Relaxed structures: Cu2GeS3

Films of Cu2GeS3 were cut with (010), (100) or (110) faces. Each has the bulk's composition, and bare surfaces. Indices refer to the conventional cell of the ordered crystal (Cmc21). The in-plane lattice was held at the bulk's, and all atoms relaxed.

Cu2GeS3 (Cmc21), relaxed in HSE06:
{"group": "Cmc2_1", "cell": {"a": 11.186, "b": 6.498, "c": 6.166}, "sites": [["Cu", "8b", 0.1638, 0.1636, 0.5004], ["Ge", "4a", 0, 0.3272, 0.0259], ["S", "4a", 0, 0.3392, 0.6472], ["S", "8b", 0.1645, 0.1727, 0.127]]}

Cu2GeS3 (Cmc21), relaxed in r2SCAN+rVV10:
{"group": "Cmc2_1", "cell": {"a": 11.042, "b": 6.408, "c": 6.127}, "sites": [["Cu", "8b", 0.1642, 0.165, 0.5001], ["Ge", "4a", 0, 0.3259, 0.0244], ["S", "4a", 0, 0.3325, 0.6425], ["S", "8b", 0.1673, 0.1689, 0.1304]]}

The (010) surface of Cu2GeS3 (Cmc21), 9.6 Å film, relaxed in HSE06:
36
Lattice="11.1862 0 0 0 6.1659 0 0 0 20.4674" pbc="T T F"
S 5.593 0.941 6.265
S 1.825 0.718 6.388
S 9.361 0.718 6.388
Cu 1.925 2.849 7.001
Cu 9.261 2.849 7.001
Ge 5.593 2.904 7.046
Ge 0 0.206 7.442
S 3.779 4.008 7.449
S 7.407 4.008 7.449
Cu 3.78 0.168 7.49
Cu 7.406 0.168 7.49
S 0 3.979 7.578
Cu 3.742 3.142 9.638
Cu 7.445 3.142 9.638
S 3.749 0.831 9.726
S 7.437 0.831 9.726
S 0 0.936 9.659
Ge 0 3.262 9.755
Ge 5.593 0.179 10.712
S 1.844 3.914 10.741
S 9.342 3.914 10.741
Cu 1.851 0.059 10.829
Cu 9.335 0.059 10.829
S 5.593 4.019 10.809
S 5.593 0.896 12.89
S 1.814 0.925 13.018
S 9.372 0.925 13.018
Cu 1.813 3.251 12.977
Ge 5.593 3.289 13.026
Cu 9.373 3.251 12.977
Ge 0 5.987 13.422
Cu 3.668 5.932 13.467
Cu 7.518 5.932 13.467
S 3.768 3.801 14.079
S 7.418 3.801 14.079
S 0 4.024 14.202

The (010) surface of Cu2GeS3 (Cmc21), 9.6 Å film, relaxed in PBEsol:
36
Lattice="11.0146 0 0 0 6.1103 0 0 0 20.4674" pbc="T T F"
S 1.841 0.747 6.428
S 9.174 0.747 6.428
S 5.507 0.898 6.401
Cu 1.9 2.817 7.113
Cu 9.115 2.817 7.113
Ge 5.507 2.835 7.332
Ge 0 0.19 7.482
S 0 3.897 7.55
S 3.668 4.038 7.477
S 7.346 4.038 7.477
Cu 3.699 0.183 7.562
Cu 7.316 0.183 7.562
Cu 3.711 3.09 9.569
Cu 7.303 3.09 9.569
S 3.622 0.834 9.732
S 7.392 0.834 9.732
S 0 0.882 9.733
Ge 0 3.221 9.765
Ge 5.507 0.166 10.703
S 1.885 3.889 10.735
S 5.507 3.937 10.734
S 9.13 3.889 10.735
Cu 1.796 0.035 10.898
Cu 9.219 0.035 10.898
S 5.507 0.842 12.918
Cu 1.808 3.238 12.906
Cu 9.206 3.238 12.906
S 1.839 0.982 12.991
S 9.176 0.982 12.991
Ge 5.507 3.245 12.986
Ge 0 5.89 13.136
Cu 3.607 5.872 13.354
Cu 7.407 5.872 13.354
S 3.666 3.803 14.039
S 7.348 3.803 14.039
S 0 3.953 14.066

The (010) surface of Cu2GeS3 (Cmc21), 9.6 Å film, relaxed in r2SCAN:
36
Lattice="11.0913 0 0 0 6.1485 0 0 0 20.4674" pbc="T T F"
S 1.834 0.748 6.416
S 9.257 0.748 6.416
S 5.546 0.912 6.355
Cu 1.906 2.847 7.062
Cu 9.186 2.847 7.062
Ge 5.546 2.879 7.172
Ge 0 0.195 7.461
Cu 3.726 0.165 7.534
Cu 7.366 0.165 7.534
S 3.714 4.03 7.463
S 7.377 4.03 7.463
S 0 3.941 7.556
Cu 3.725 3.118 9.597
Cu 7.367 3.118 9.597
S 3.68 0.836 9.73
S 7.411 0.836 9.73
S 0 0.905 9.706
Ge 0 3.241 9.763
Ge 5.546 0.167 10.704
S 1.866 3.91 10.737
S 9.225 3.91 10.737
S 5.546 3.98 10.761
Cu 1.821 0.044 10.871
Cu 9.27 0.044 10.871
S 5.546 0.867 12.911
Cu 1.82 3.239 12.933
Cu 9.271 3.239 12.933
S 1.832 0.956 13.005
S 9.259 0.956 13.005
Ge 5.546 3.269 13.006
Ge 0 5.953 13.295
Cu 3.64 5.921 13.405
Cu 7.451 5.921 13.405
S 3.711 3.823 14.051
S 7.38 3.823 14.051
S 0 3.986 14.112

The (010) surface of Cu2GeS3 (Cmc21), 9.6 Å film, relaxed in r2SCAN+rVV10:
36
Lattice="11.0429 0 0 0 6.1265 0 0 0 20.4674" pbc="T T F"
S 1.831 0.74 6.417
S 9.212 0.74 6.417
S 5.521 0.91 6.363
Cu 1.901 2.83 7.076
Cu 9.142 2.83 7.076
Ge 5.521 2.86 7.22
Ge 0 0.191 7.465
S 3.694 4.027 7.467
S 7.349 4.027 7.467
Cu 3.711 0.173 7.554
Cu 7.332 0.173 7.554
S 0 3.924 7.559
Cu 3.718 3.105 9.585
Cu 7.325 3.105 9.585
S 3.656 0.834 9.738
S 7.387 0.834 9.738
S 0 0.902 9.705
Ge 0 3.23 9.76
Ge 5.521 0.167 10.707
S 1.866 3.897 10.729
S 9.177 3.897 10.729
S 5.521 3.965 10.763
Cu 1.803 0.041 10.882
Cu 9.24 0.041 10.882
S 5.521 0.86 12.908
Cu 1.81 3.237 12.913
Cu 9.233 3.237 12.913
S 1.827 0.964 13.001
S 9.216 0.964 13.001
Ge 5.521 3.255 13.002
Ge 0 5.924 13.248
Cu 3.62 5.893 13.391
Cu 7.423 5.893 13.391
S 3.69 3.803 14.05
S 7.353 3.803 14.05
S 0 3.973 14.105

The (100) surface of Cu2GeS3 (Cmc21), 11.0 Å film, relaxed in HSE06:
24
Lattice="6.1659 0 0 0 6.4975 0 0 0 22.2288" pbc="T T F"
S 0.784 2.066 6.424
S 3.867 4.432 6.424
Cu 2.919 2.454 6.987
Cu 6.002 4.044 6.987
S 4.041 1.03 8.344
Ge 0.213 1.131 8.3
Ge 3.296 5.366 8.3
S 0.958 5.468 8.344
S 0.815 2.123 10.162
Cu 3.115 2.193 10.153
Cu 0.032 4.304 10.153
S 3.898 4.374 10.162
Cu 0.032 1.056 12.075
S 3.898 1.126 12.066
S 0.815 5.372 12.066
Cu 3.115 5.442 12.075
Ge 3.296 2.118 13.928
S 0.958 2.219 13.885
S 4.041 4.278 13.885
Ge 0.213 4.38 13.928
Cu 6.002 0.795 15.242
Cu 2.919 5.702 15.242
S 3.867 1.183 15.805
S 0.784 5.315 15.805

The (100) surface of Cu2GeS3 (Cmc21), 11.0 Å film, relaxed in PBEsol:
24
Lattice="6.1103 0 0 0 6.3878 0 0 0 22.2288" pbc="T T F"
S 0.803 2.071 6.457
S 3.858 4.317 6.457
Cu 2.87 2.438 7.098
Cu 5.925 3.95 7.098
Ge 0.209 1.141 8.356
S 3.971 1.051 8.387
Ge 3.264 5.247 8.356
S 0.916 5.336 8.387
S 0.84 2.133 10.242
Cu 3.087 2.141 10.159
Cu 0.032 4.247 10.159
S 3.895 4.255 10.242
S 3.895 1.061 11.986
S 0.84 5.327 11.986
Cu 0.032 1.053 12.07
Cu 3.087 5.335 12.07
S 0.916 2.142 13.842
S 3.971 4.245 13.842
Ge 3.264 2.053 13.872
Ge 0.209 4.334 13.872
Cu 5.925 0.756 15.131
Cu 2.87 5.632 15.131
S 3.858 1.123 15.772
S 0.803 5.265 15.772

The (100) surface of Cu2GeS3 (Cmc21), 11.0 Å film, relaxed in r2SCAN:
24
Lattice="6.1485 0 0 0 6.437 0 0 0 22.2288" pbc="T T F"
S 0.803 2.073 6.445
S 3.877 4.364 6.445
Cu 2.9 2.443 7.051
Cu 5.974 3.994 7.051
Ge 0.207 1.133 8.328
Ge 3.281 5.304 8.328
S 4.006 1.049 8.367
S 0.932 5.388 8.367
S 0.833 2.129 10.203
Cu 3.106 2.163 10.16
Cu 0.031 4.274 10.16
S 3.907 4.308 10.203
S 3.907 1.09 12.026
S 0.833 5.347 12.026
Cu 0.031 1.056 12.068
Cu 3.106 5.381 12.068
Ge 3.281 2.085 13.901
S 0.932 2.17 13.862
S 4.006 4.267 13.862
Ge 0.207 4.352 13.901
Cu 5.974 0.776 15.178
Cu 2.9 5.661 15.178
S 3.877 1.146 15.784
S 0.803 5.291 15.784

The (100) surface of Cu2GeS3 (Cmc21), 11.0 Å film, relaxed in r2SCAN+rVV10:
24
Lattice="6.1265 0 0 0 6.4074 0 0 0 22.2288" pbc="T T F"
S 0.797 2.058 6.448
S 3.86 4.349 6.448
Cu 2.888 2.432 7.066
Cu 5.951 3.976 7.066
Ge 0.208 1.13 8.336
Ge 3.271 5.277 8.336
S 3.993 1.046 8.38
S 0.93 5.361 8.38
S 0.832 2.121 10.21
Cu 3.094 2.152 10.164
Cu 0.03 4.256 10.164
S 3.895 4.286 10.21
S 3.895 1.082 12.019
S 0.832 5.325 12.019
Cu 0.03 1.052 12.064
Cu 3.094 5.355 12.064
S 0.93 2.158 13.849
S 3.993 4.25 13.849
Ge 3.271 2.073 13.892
Ge 0.208 4.334 13.892
Cu 5.951 0.772 15.163
Cu 2.888 5.635 15.163
S 3.86 1.146 15.781
S 0.797 5.262 15.781

The (110) surface of Cu2GeS3 (Cmc21), 11.1 Å film, relaxed in HSE06:
24
Lattice="6.4681 0 0 0 6.1659 0 0 0 22.2339" pbc="T T F"
S 2.017 0.955 6.242
S 4.255 3.915 6.338
Ge 2.463 2.922 6.936
Cu 3.855 6.048 6.951
Cu 1.199 0.071 8.22
Cu 5.347 3.095 8.223
S 1.062 3.936 8.244
S 5.421 0.797 8.357
Cu 2.169 3.132 10.135
Ge 4.33 0.207 10.163
S 2.228 0.825 10.2
S 4.357 4.035 10.198
S 5.411 0.952 12.036
S 1.071 3.908 12.034
Cu 1.131 0.049 12.099
Ge 5.438 3.29 12.071
S 4.347 3.88 13.876
Cu 4.421 0.012 14.011
S 2.238 0.853 13.99
Cu 2.1 3.154 14.014
Cu 5.913 2.965 15.283
Ge 0.837 6.005 15.298
S 5.513 0.833 15.896
S 1.283 4.038 15.992

The (110) surface of Cu2GeS3 (Cmc21), 11.1 Å film, relaxed in PBEsol:
24
Lattice="6.3664 0 0 0 6.1103 0 0 0 22.2339" pbc="T T F"
S 1.992 0.926 6.399
S 4.215 3.926 6.396
Cu 3.771 5.965 7.069
Ge 2.487 2.883 7.186
Cu 1.14 0.066 8.307
S 5.347 0.822 8.345
Cu 5.174 3.063 8.269
S 0.938 3.947 8.337
Cu 2.133 3.083 10.072
Ge 4.234 0.198 10.165
S 2.104 0.831 10.239
S 4.25 3.961 10.172
S 1.143 3.886 11.994
S 5.365 0.905 12.062
Ge 5.38 3.253 12.069
Cu 1.115 0.027 12.162
S 2.31 0.892 13.897
Cu 2.107 3.121 13.927
S 4.268 3.877 13.889
Cu 4.44 0.007 13.965
Ge 0.761 5.938 15.048
Cu 5.843 2.91 15.165
S 5.399 0.871 15.838
S 1.256 3.981 15.835

The (110) surface of Cu2GeS3 (Cmc21), 11.1 Å film, relaxed in r2SCAN:
24
Lattice="6.4119 0 0 0 6.1485 0 0 0 22.2339" pbc="T T F"
S 2.023 0.927 6.333
S 4.242 3.931 6.371
Ge 2.458 2.918 7.019
Cu 3.834 6.012 7.018
Cu 1.167 0.062 8.269
Cu 5.262 3.09 8.253
S 1.009 3.949 8.292
S 5.387 0.822 8.356
Cu 2.149 3.113 10.11
Ge 4.281 0.199 10.166
S 2.166 0.836 10.219
S 4.295 3.999 10.175
S 1.105 3.91 12.015
Cu 1.122 0.039 12.124
S 5.388 0.924 12.059
Ge 5.402 3.273 12.068
S 2.262 0.875 13.942
S 4.296 3.896 13.878
Cu 4.421 0.016 13.981
Cu 2.104 3.136 13.965
Cu 5.849 2.938 15.216
Ge 0.813 5.992 15.215
S 5.441 0.856 15.863
S 1.248 4.001 15.901

The (110) surface of Cu2GeS3 (Cmc21), 11.1 Å film, relaxed in r2SCAN+rVV10:
24
Lattice="6.3836 0 0 0 6.1265 0 0 0 22.2339" pbc="T T F"
S 2.003 0.919 6.338
S 4.23 3.916 6.377
Ge 2.45 2.903 7.033
Cu 3.809 5.989 7.039
Cu 1.167 0.062 8.282
Cu 5.232 3.081 8.266
S 1.001 3.936 8.303
S 5.367 0.82 8.362
Cu 2.14 3.103 10.112
Ge 4.263 0.199 10.17
S 2.151 0.835 10.224
S 4.274 3.984 10.175
S 1.105 3.898 12.01
Cu 1.117 0.039 12.122
S 5.366 0.921 12.059
Ge 5.378 3.262 12.064
S 2.256 0.873 13.931
S 4.274 3.883 13.872
Cu 4.408 0.018 13.968
Cu 2.09 3.125 13.952
Cu 5.831 2.926 15.195
Ge 0.807 5.967 15.201
S 5.411 0.853 15.857
S 1.254 3.983 15.896
